Na2CaSnSTe3 (Cm)

Na2CaSnSTe3 was modelled from Ag2ZnSnSTe3 (Cm) by replacing Ag by Na, then replacing Zn by Ca.

The geometry is from PBEsol (our DFT code, 420 eV cutoff) under symmetry constraints. Values from the hybrid HSE06 (our DFT code), the machine-learned potential PET-OMat-S and r2SCAN (our DFT code) follow a separate relaxation.

Computing times, on virtual CPUs of a shared AMD EPYC server
Method | k-points | One run
PBEsol (our DFT code) | 7×7×5 | 2.1 min on 1 CPU
r2SCAN (our DFT code) | 7×7×5 | 1.7 min on 1 CPU
HSE06 (our DFT code) | 7×7×5 | 72 s on 12 CPUs
HSE06 (VASP) | 6×6×6 | not given
PET-OMat-S | n/a | under 1 s on 1 CPU
One run is the wall time to compute the 8-atom cell from scratch, at fixed geometry with those k-points, plus any analysis of its bands, orbitals and charges, which differs between methods. HSE06 (VASP) takes its exact exchange from every second k-point along each axis.

Spin-orbit coupling is left out of the properties listed below, though the crystal holds Te. The formation energy's elemental references include the S8 molecule.

The crystal is monoclinic (Cm). Its primitive cell in POSCAR format:
Na2CaSnSTe3
1.0
4.5134 -4.7474 0.1368
4.5134 4.7474 0.1368
-4.2497 0 6.6278
S Ca Na Sn Te
1 1 2 1 3
Direct
0.1316 0.1316 0.2687
0.4782 0.4782 0.4572
0.7626 0.1945 0.0122
0.1945 0.7626 0.0122
0.0038 0.0038 0.4753
0.653 0.653 0.1999
0.8623 0.3288 0.7129
0.3288 0.8623 0.7129

Na has 1 S at 2.71 and 3 Te at 3.04 to 3.09 Å; Ca has 1 S at 2.69 and 3 Te at 3.07 to 3.14 Å; Sn has 1 S at 2.43 and 3 Te at 2.74 to 2.77 Å.

At 0 K, PBEsol finds no imaginary vibration at the zone centre.

Property | PBEsol | HSE06 | PET-OMat-S | r2SCAN
Band gap (eV) | 0.97 | 1.88 | n/a | 1.41
Formation energy (eV/atom) | −0.778 | −0.947 | −0.842 | −0.989
Volume per atom (Å³) | 36.19 | 37.53 | 38.24 | 37.31
Bulk modulus (GPa) | 14 | n/a | 21 | 22
Harmonic-mean electron mass (m_e) | 0.386 | 0.429 | n/a | 0.506
Shear modulus (GPa) | 4 | n/a | 5 | 5

In PBEsol the gap is indirect; the valence edge is mainly Te p.